Trigonal TlCdFeF6 from first principles

The starting structure is that of LiCdCrF6 (P-31c), with Cr replaced by Fe, and Li replaced by Tl.

VASP relaxed the atoms and the lattice in PBE+U, with PBE PAW potentials (F, Fe_pv, Cd, Tl_d), a 520 eV cutoff, Gaussian smearing of 0.05 eV, U = 5.3 eV on Fe d and 5×5×3 k-points along the computed cell's own vectors. r2SCAN was run once at that geometry, with no U, from the same starting spins. The spins are collinear and spin–orbit coupling is left out, so no moment has an orbital part. An atom's moment is the part within a sphere round it, so the atoms' moments needn't add up to the cell's. In a test, such moments on V to Ni lay typically 0.2 to 0.4 μB from measured ordered moments. In a test, a search of spin orders like the one below ended with antiparallel spins for three in four known antiferromagnets, and with parallel ones for seven in eight ferromagnets.

Computing times, on virtual CPUs of a shared Intel Xeon server
Method | k-points | Work | Runs | Total CPU time
PBE+U (VASP) | 5×5×3 | 1 cell of 18 atoms, relaxed | 5 | 77 min
r2SCAN (VASP) | 5×5×3 | 1 cell of 18 atoms, fixed geometry | 1 | 48 min
A total includes any relaxation, mostly from another method's geometry, and further runs for band edges, spin states, other properties or references, whose cells and meshes can differ.

The PBE+U formation energy is against the pure elements, each relaxed by the same method but with no U on Fe. It includes the fitted corrections of Wang et al. (2021) that the Materials Project uses: −0.462 eV for each F and −2.256 eV for each Fe. In a test on known compounds, such values lay typically 0.05 eV per atom from measured enthalpies, and over 0.18 in one case of ten. It doesn't show whether the crystal is stable against other compounds.

The crystal is trigonal (P-31c). Its 18-atom cell in extended XYZ format, in Å:
18
Lattice="5.982 0 0 -2.991 5.1806 0 0 0 9.1531" pbc="T T T"
F 4.038 0.52 5.696
F -1.047 4.661 3.457
F 3.513 3.237 5.696
F 2.469 3.237 8.034
F -0.522 1.944 3.457
F 0.522 1.944 1.119
F 1.422 1.424 5.696
F 4.56 1.424 8.034
F 1.569 3.757 3.457
F -1.569 3.757 1.119
F 1.944 0.52 8.034
F 1.047 4.661 1.119
Fe 2.991 1.727 6.865
Fe 0 3.454 2.288
Cd 0 0 4.577
Cd 0 0 0
Tl 0 3.454 6.865
Tl 2.991 1.727 2.288

Spin moments in μB, in the same order of atoms:
PBE+U: 0.08 −0.08 0.08 0.08 −0.08 −0.08 0.08 0.08 −0.08 −0.08 0.08 −0.08 4.41 −4.41 0.00 0.00 0.00 0.00
r2SCAN: 0.10 −0.10 0.10 0.10 −0.10 −0.10 0.10 0.10 −0.10 −0.10 0.10 −0.10 4.26 −4.26 0.00 0.00 0.00 0.00

Property | Method and value
Net spin moment of the 18-atom cell | PBE+U gives 0.00 μB, r2SCAN gives 0.00 μB
Formation energy | PBE+U gives −2.425 eV/atom
Volume | PBE+U gives 15.76 Å³ per atom

In PBE+U the state given has antiparallel spins that cancel, and a gap at the computed k-points. Its spins started with sizes of 5 μB on Fe. The crystal was first relaxed from a start with parallel spins, and one other pattern of signs was then tried at that geometry. That lay 4 meV per atom of Fe below the first state, so it was relaxed in its turn and is the one given. The first had parallel spins, with a net moment of 10.00 μB for this cell. So small a difference leaves the true order open. The relaxation kept the symmetry of the atoms and their starting spins. Any distortions of under 0.02 Å were then averaged out.